Crystal record: NaAlS2 (P3m1)

NaAlS2 was modelled from LiAlS2 (P3m1; itself made from ZnS by substitution) by replacing Li by Na.

Method
PBE: plane-wave DFT (VASP), gave the structure
G0W0@PBE: many-body GW (VASP), at the PBE geometry
SevenNet-l3i5: machine-learned potential, relaxed for itself
r2SCAN: meta-GGA DFT (GPAW), relaxed for itself

Computing times, on virtual CPUs of a shared server
Method | k-points | One run
PBE (VASP) | 9×9×4 | not given
r2SCAN (GPAW) | 9×9×4 | 68 s on 2 CPUs
HSE06 (VASP) | 5×5×3 | not given
G0W0@PBE (VASP) | 4×4×2 | not given
SevenNet-l3i5 | n/a | under 1 s on 1 CPU
One run is the wall time to compute the 4-atom cell from scratch, at fixed geometry with those k-points, plus any analysis of its bands, orbitals and charges, which differs between methods.

The G0W0@PBE gap is rough, as its k-mesh is coarse. The formation energy's elemental references include the S8 molecule.

Structure
Trigonal, P3m1 (No. 156), with a = 3.889 Å, c = 7.284 Å
Na 1b (1/3, 2/3, 0.501)
Al 1c (2/3, 1/3, 0.968)
S 1c (2/3, 1/3, 0.679), 1b (1/3, 2/3, 0.102)

Na has 4 S at 2.59 to 2.90 Å; Al has 4 S at 2.10 to 2.45 Å.

Properties
Property | Method and value
Band gap (eV) | PBE gives 0.68, G0W0@PBE gives 2.26, r2SCAN gives 1.23
Formation energy (eV/atom) | PBE gives −0.967, SevenNet-l3i5 gives −0.989
Volume per atom (Å³) | PBE gives 23.85, SevenNet-l3i5 gives 24.25, r2SCAN gives 23.26
Bulk modulus (GPa) | SevenNet-l3i5 gives 32
Harmonic-mean electron mass (m_e) | PBE gives 0.257

In PBE the gap is direct; the valence edge is mainly S p; the conduction edge is mainly S s and Al s.

Stability
At 0 K, PBE finds no imaginary vibration at the zone centre.